Relaxed structures: Cu2CoSnSe4

Hydrostatic pressure was applied to Cu2CoSnSe4. The atoms and the lattice relaxed at each pressure.

Cu2CoSnSe4 (Fmm2), at 1.5 GPa, spin-polarized, relaxed in PBEsol (VASP):
{"group": "Fmm2", "cell": {"a": 7.865, "b": 7.925, "c": 10.965}, "sites": [["Co", "4a", 0, 0, 0.0014], ["Cu", "8b", 0.25, 0.25, 0.2503], ["Se", "8c", 0, 0.2257, 0.1329], ["Se", "8d", 0.2238, 0, 0.8663], ["Sn", "4a", 0, 0, 0.4995]]}

Cu2CoSnSe4 (Fmm2), at 3 GPa, spin-polarized, relaxed in PBEsol (VASP):
{"group": "Fmm2", "cell": {"a": 7.82, "b": 7.881, "c": 10.879}, "sites": [["Co", "4a", 0, 0, 0.0015], ["Cu", "8b", 0.25, 0.25, 0.2504], ["Se", "8c", 0, 0.2255, 0.1331], ["Se", "8d", 0.2235, 0, 0.8661], ["Sn", "4a", 0, 0, 0.4995]]}

Cu2CoSnSe4 (Fmm2), at 4.5 GPa, spin-polarized, relaxed in PBEsol (VASP):
{"group": "Fmm2", "cell": {"a": 7.781, "b": 7.84, "c": 10.8}, "sites": [["Co", "4a", 0, 0, 0.0015], ["Cu", "8b", 0.25, 0.25, 0.2504], ["Se", "8c", 0, 0.2253, 0.1332], ["Se", "8d", 0.2232, 0, 0.8659], ["Sn", "4a", 0, 0, 0.4995]]}
